Relaxed structures: Mn2VPO7

One point defect at a time was put into Mn2VPO7: V interstitial; Li interstitial. The perfect cell has 33 atoms. Its lattice was held, and the atoms relaxed.

Mn2VPO7 (Cm), spin-polarized, relaxed in HSE06:
{"group": "Cm", "cell": {"a": 6.73, "b": 8.647, "c": 4.747, "beta": 103.78}, "sites": [["Mn", "4b", 0.4992, 0.3091, 0.9999], ["O", "2a", 0.1023, 0, 0.3139], ["O", "2a", 0.3797, 0.5, 0.7363], ["O", "2a", 0.4749, 0, 0.4904], ["O", "4b", 0.2307, 0.3402, 0.2115], ["O", "4b", 0.2689, 0.1462, 0.7752], ["P", "2a", 0.2715, 0, 0.5949], ["V", "2a", 0.2172, 0.5, 0.4066]]}

A neutral V interstitial in Mn2VPO7 (Cm), 33-atom cell, spin-polarized, relaxed in HSE06:
34
Lattice="5.6149 0 4.591 4.4798 -4.3237 -4.6265 4.4798 4.3237 -4.6265" pbc="T T T"
O 9.303 -0.044 -7.808
P 10.358 -0.189 -6.685
O 7.446 0.322 -5.806
O 9.965 -1.282 -5.707
Mn 8.048 -1.562 -4.722
Mn 7.437 1.903 -4.256
O 5.377 -1.633 -3.724
O 12.392 -1.334 -3.681
O 5.46 1.394 -3.699
O 7.828 0.01 -3.135
V 5.569 -0.024 -2.751
V 12.106 -0.013 -2.664
O 7.228 3.854 -2.677
V 4.187 -2.544 -2.593
O 10.252 0.009 -2.402
O 3.686 -0.465 -2.298
P 8.793 0.066 -1.906
P 2.256 -0.063 -1.844
O 5.749 -3.115 -1.383
O 2.24 1.342 -1.212
O 8.601 -1.195 -1.062
O 6.081 -0.055 -1.145
O 8.56 1.342 -1.115
Mn 10.267 -2.406 -0.911
O 1.82 -1.16 -0.888
Mn 6.737 -1.744 -0.025
Mn 6.644 1.627 0.016
Mn 9.834 2.762 -0.041
O 4.782 -1.599 0.788
O 4.724 1.488 0.971
O 8.107 -2.798 1.136
O 6.93 -0.036 1.517
V 4.668 -0.138 1.739
O 4.956 0.109 3.425

A neutral V interstitial in Mn2VPO7 (Cm), 33-atom cell, spin-polarized, relaxed in PBEsol:
34
Lattice="5.3115 0 4.6912 4.2248 -4.2549 -4.7099 4.2248 4.2549 -4.7099" pbc="T T T"
O 8.608 -0.065 -7.863
P 9.742 -0.256 -6.779
O 7.085 0.478 -5.878
O 9.305 -1.308 -5.759
Mn 7.38 -1.49 -4.745
Mn 7.055 1.856 -4.398
O 5.124 1.373 -3.791
O 5.302 -1.592 -3.733
O 7.408 0.048 -3.2
V 5.305 -0.034 -2.778
V 11.672 0.055 -2.814
O 6.769 3.561 -2.832
O 9.828 0.182 -2.536
V 3.9 -2.455 -2.44
O 3.465 -0.433 -2.282
P 8.41 0.11 -1.98
P 2.04 -0.016 -1.827
O 5.64 -3.098 -1.453
O 8.236 -1.179 -1.154
O 2.005 1.367 -1.157
O 5.802 -0.026 -1.099
O 8.093 1.36 -1.146
O 1.614 -1.153 -0.891
Mn 9.538 -2.546 -0.441
Mn 6.403 -1.66 -0.096
Mn 6.26 1.599 0.018
Mn 9.26 2.675 -0.049
O 4.595 -1.615 0.766
O 7.774 -2.689 0.919
O 4.306 1.402 0.888
O 7.495 2.811 0.982
O 6.473 0.015 1.578
V 4.396 -0.107 1.739
O 4.584 0.026 3.492

A neutral V interstitial in Mn2VPO7 (Cm), 33-atom cell, spin-polarized, relaxed in r2SCAN:
34
Lattice="5.3836 0 4.6893 4.2656 -4.292 -4.6893 4.2656 4.292 -4.6893" pbc="T T T"
O 8.735 -0.052 -7.829
P 9.849 -0.254 -6.742
O 7.081 0.429 -5.84
O 9.416 -1.318 -5.746
Mn 7.443 -1.494 -4.719
Mn 7.114 1.917 -4.308
O 5.324 -1.584 -3.703
O 5.181 1.431 -3.737
O 7.483 0.058 -3.163
V 5.385 0.023 -2.769
V 11.765 0.01 -2.783
O 6.851 3.617 -2.795
O 9.896 0.111 -2.534
V 3.978 -2.471 -2.43
O 3.513 -0.406 -2.315
P 8.492 0.096 -1.961
P 2.101 -0.016 -1.846
O 5.699 -3.156 -1.405
O 2.05 1.357 -1.167
O 8.293 -1.185 -1.136
O 5.843 -0.061 -1.075
O 8.212 1.341 -1.129
O 1.68 -1.149 -0.914
Mn 9.682 -2.531 -0.525
Mn 6.487 -1.674 -0.053
Mn 6.329 1.604 0.014
Mn 9.384 2.706 -0.047
O 4.67 -1.634 0.808
O 4.345 1.396 0.9
O 7.832 -2.727 0.989
O 7.582 2.827 1
O 6.568 0.029 1.592
V 4.454 -0.098 1.746
O 4.649 0.029 3.481

A neutral Li interstitial in Mn2VPO7 (Cm), 33-atom cell, spin-polarized, relaxed in HSE06:
34
Lattice="5.6149 0 4.591 4.4798 -4.3237 -4.6265 4.4798 4.3237 -4.6265" pbc="T T T"
O 9.027 -0.072 -7.749
O 11.357 0.068 -6.962
P 9.892 -0.024 -6.461
O 7.1 -0.014 -5.843
O 9.722 -1.303 -5.651
O 9.598 1.236 -5.663
O 6.368 2.988 -5.612
Mn 7.754 -1.628 -4.647
Mn 7.585 1.553 -4.589
O 5.83 -1.479 -3.559
O 8.85 2.911 -3.623
O 5.687 1.28 -3.481
O 8.216 -0.026 -3.206
V 12.478 0.126 -2.942
O 10.579 0.612 -2.837
V 5.51 -0.144 -2.6
O 3.732 -0.243 -2.3
P 9.303 0.091 -2.126
P 2.243 -0.113 -1.823
O 9.542 -1.224 -1.41
O 6.249 -0.169 -1.092
O 8.872 1.082 -1.022
O 2.077 1.167 -1.017
Mn 10.188 -2.755 -0.164
Mn 9.934 2.573 -0.019
Mn 6.556 1.635 0.069
Mn 6.297 -1.99 0.339
Li 8.609 -0.616 0.251
O 8.223 -2.651 0.68
O 7.928 2.969 0.734
O 4.546 1.305 0.939
O 7.105 -0.071 1.427
V 4.128 -0.008 1.888
O 5.014 -0.07 3.296

A neutral Li interstitial in Mn2VPO7 (Cm), 33-atom cell, spin-polarized, relaxed in PBEsol:
34
Lattice="5.3115 0 4.6912 4.2248 -4.2549 -4.7099 4.2248 4.2549 -4.7099" pbc="T T T"
O 8.512 -0.085 -7.857
P 9.408 -0.028 -6.576
O 6.681 -0.047 -5.903
O 9.217 -1.322 -5.762
O 9.058 1.216 -5.735
O 6.029 2.899 -5.749
Mn 4.307 -2.73 -4.793
Mn 7.319 -1.638 -4.765
Mn 7.16 1.533 -4.716
O 5.487 -1.556 -3.749
O 5.374 1.351 -3.685
O 8.358 2.801 -3.726
O 7.521 -0.027 -3.158
V 11.764 0.077 -2.953
O 9.892 0.578 -2.881
V 5.442 -0.122 -2.715
O 3.526 -0.175 -2.488
O 6.615 -4.135 -2.376
P 8.658 0.092 -2.085
P 2.111 -0.109 -1.887
O 8.881 -1.218 -1.344
O 1.925 1.176 -1.059
O 5.892 -0.231 -1.029
O 8.264 1.144 -0.999
Mn 6.209 1.549 -0.02
Mn 9.426 2.566 0.012
Mn 5.971 -1.91 0.265
Li 8.26 -0.494 0.376
O 7.778 -2.631 0.771
O 7.447 2.852 0.843
O 4.347 1.402 0.911
O 6.5 -0.093 1.528
V 4.165 0.003 1.922
O 4.773 -0.055 3.555

A neutral Li interstitial in Mn2VPO7 (Cm), 33-atom cell, spin-polarized, relaxed in r2SCAN:
34
Lattice="5.3836 0 4.6893 4.2656 -4.292 -4.6893 4.2656 4.292 -4.6893" pbc="T T T"
O 8.599 -0.083 -7.812
O 10.901 0.145 -7.021
P 9.462 -0.018 -6.524
O 6.722 -0.029 -5.891
O 9.302 -1.308 -5.718
O 9.128 1.221 -5.693
Mn 4.359 -2.754 -4.787
Mn 7.387 -1.654 -4.745
Mn 7.228 1.562 -4.682
O 5.547 -1.569 -3.718
O 8.438 2.855 -3.651
O 5.438 1.348 -3.623
O 7.628 -0.037 -3.138
V 11.892 0.085 -2.928
O 9.998 0.583 -2.873
V 5.496 -0.138 -2.689
O 3.593 -0.202 -2.439
P 8.769 0.089 -2.081
P 2.161 -0.114 -1.892
O 9.012 -1.214 -1.348
O 1.963 1.165 -1.07
O 1.823 -1.342 -1.042
O 5.959 -0.246 -1.029
O 8.378 1.128 -0.996
Mn 6.294 1.559 0.009
Mn 9.539 2.572 0.025
Mn 6.041 -1.93 0.314
Li 8.369 -0.527 0.392
O 7.886 -2.651 0.769
O 7.549 2.907 0.831
O 4.393 1.376 0.944
O 6.682 -0.093 1.501
V 4.111 0.016 1.942
O 4.831 -0.048 3.497
